Trigonal GeSi5C5Sn from first principles

The starting structure is that of SiC (F-43m), with 1/6 of the C replaced by Ge and 1/6 of the Si replaced by Sn in one ordered arrangement.

Method
Structure relaxed by PBE in the program VASP. Relaxed separately: the machine-learned potential MACE-MPA-0.

Computing times, on virtual CPUs of a shared server
Method | k-points | One run
PBE (VASP) | 11×11×2 | 2.6 min on 1 CPU
r2SCAN+SOC (VASP) | 11×11×2 | 13 min on 8 CPUs
MACE-MPA-0 | n/a | under 1 s on 1 CPU
One run is the wall time to compute the 12-atom cell from scratch, at fixed geometry with those k-points, plus any analysis of its bands, orbitals and charges, which differs between methods.

The density of states is a broadened average over interpolated bands, and can be 20% or more from the value at the Fermi level itself. The formation energy's elemental references include diamond-cubic C.

Structure
The crystal is trigonal (P3m1). Its primitive cell in POSCAR format:
GeSi5C5Sn
1.0
1.6255 -2.8154 0
-3.251 0 0
0 0 -16.7684
C Si Ge Sn
5 5 1 1
Direct
0 0 0.0146
0.3333 0.6667 0.8279
0.6667 0.3333 0.6822
0.3333 0.6667 0.3121
0.6667 0.3333 0.1625
0.3333 0.6667 0.718
0.6667 0.3333 0.5697
0 0 0.3449
0.3333 0.6667 0.1974
0.6667 0.3333 0.0489
0 0 0.4892
0 0 0.8825

Properties
Formation energy (eV/atom): PBE gives 0.212, MACE-MPA-0 gives 0.150
Bulk modulus (GPa): MACE-MPA-0 gives 147
Density of states within 0.4 eV of E_F (states/eV per atom): PBE gives 0.12

Stability
At 0 K, MACE-MPA-0 finds it unstable, with imaginary vibration in a supercell of 48 atoms (down to 70i cm⁻¹). In PBE it is unstable against its elements.